Cd5SeTe4 (I-4m2)

The starting structure is that of Zn5S4Se (I-4m2), with Zn replaced by Cd and S replaced by Te.

How was it computed?
VASP relaxed the cell in r2SCAN, with PBE PAW potentials (Se, Cd, Te), a 450 eV cutoff, Gaussian smearing of 0.02 eV. That geometry also served for the hybrid HSE03 (VASP).

Computing times, on virtual CPUs of a shared Intel Xeon server
Method | k-points | One run
r2SCAN (VASP) | 6×6×6 | 4.3 min on 2 CPUs
HSE03 (VASP) | 3×3×3 | 3.1 min on 16 CPUs
One run is the wall time to compute the 10-atom cell from scratch, at fixed geometry with those k-points, plus any analysis of its bands, orbitals and charges, which differs between methods.

Spin-orbit coupling is left out of the properties listed below, though the crystal holds Te.

What does the calculation predict?
Band gap (eV): r2SCAN gives 1.04, HSE03 gives 1.20
Formation energy (eV/atom): r2SCAN gives −0.594
Volume per atom (Å³): r2SCAN gives 33.92
Harmonic-mean electron mass (m_e): r2SCAN gives 0.089

In r2SCAN the gap is direct; the valence edge is mainly Te p; the conduction edge is mainly Cd s and Te s. LDA in the program VASP disagrees on the band gap, giving 0.35 eV. PBEsol in the program Quantum ESPRESSO disagrees on the band gap, giving 0.51 eV.

What has been measured?
The measured band gap is 1.418 eV (Aly et al., 2020; one of 2 reports; on samples of about this composition whose sites are disordered), while HSE03 gives 1.20 eV.

What is known of its stability?
At 0 K, PBEsol in the program VASP finds no imaginary vibration at the zone centre.

Where are the atoms?
The crystal is tetragonal (I-4m2). Its primitive cell in JSON:
{"lattice_angstrom": [[0.0, -4.5874, 0.0], [-4.5874, 0.0, 0.0], [2.2937, -2.2937, -16.1174]], "species": ["Se", "Cd", "Cd", "Cd", "Cd", "Cd", "Te", "Te", "Te", "Te"], "fractional": [[0.25, 0.25, 0.5], [0.2941, 0.7059, 0.4117], [0.7059, 0.2941, 0.5883], [0.1032, 0.8968, 0.7937], [0.5, 0.5, 0.0], [0.8968, 0.1032, 0.2063], [0.6546, 0.8454, 0.6908], [0.0516, 0.4484, 0.8969], [0.4484, 0.0516, 0.1031], [0.8454, 0.6546, 0.3092]]}